RuCo2Cu (C2/m)

The starting structure is that of Co (Fm-3m), with 1/4 of the Co replaced by Ru and 1/4 of the Co replaced by Cu in one ordered arrangement.

Structure relaxed by PBEsol in the program VASP. Also run on that structure: LDA (GPAW). Relaxed separately: the machine-learned potential SevenNet-0.

Computing times, on virtual CPUs of a shared Intel Xeon server
Method | k-points | One run
PBEsol (VASP) | 16×16×9 | not given
LDA (GPAW) | 16×16×9 | 9 min on 8 CPUs
SevenNet-0 | n/a | under 1 s on 1 CPU
One run is the wall time to compute the 4-atom cell from scratch, at fixed geometry with those k-points, plus any analysis of its bands, orbitals and charges, which differs between methods.

The Fermi velocity is from interpolated bands, which at times puts it 10 to 20% too low. The density of states is a broadened average over interpolated bands, and can be 20% or more from the value at the Fermi level itself. Bulk RuCo2Cu was computed with parallel spins. At its relaxed geometry under PBEsol, the lower of two antiparallel starts ends about 40 meV per magnetic atom lower, so the moment, gap and stability given are not the ground state's. The k-mesh alone can make changes of about 3% in the density of states, so its trend here is hardly resolved.

{"space_group": "C2/m (No. 12)", "abc_angstrom": [8.344, 2.529, 4.384], "angles": [90, 99.72, 90], "sites": [["Co", "4i", 0.2484, 0, 0.2453], ["Cu", "2c", 0, 0, 0.5], ["Ru", "2b", 0, 0.5, 0]]}

Formation energy (eV/atom): PBEsol gives 0.242, SevenNet-0 gives 0.185
Spin moment per atom (μB): PBEsol gives 0.63, LDA gives 0.37
Volume per atom (Å³): PBEsol gives 11.40, SevenNet-0 gives 12.02
Bulk modulus (GPa): SevenNet-0 gives 180
Density of states at E_F (states/eV per atom): PBEsol gives 1.48, LDA gives 1.54
Mean Fermi velocity (10⁵ m/s): PBEsol gives 2.1, LDA gives 2.1

It has no band gap in PBEsol, and the states at the Fermi level are mainly Co d and Ru d.

At 0 K, SevenNet-0 finds no imaginary vibration in a supercell of 32 atoms. In PBEsol it is unstable against its elements.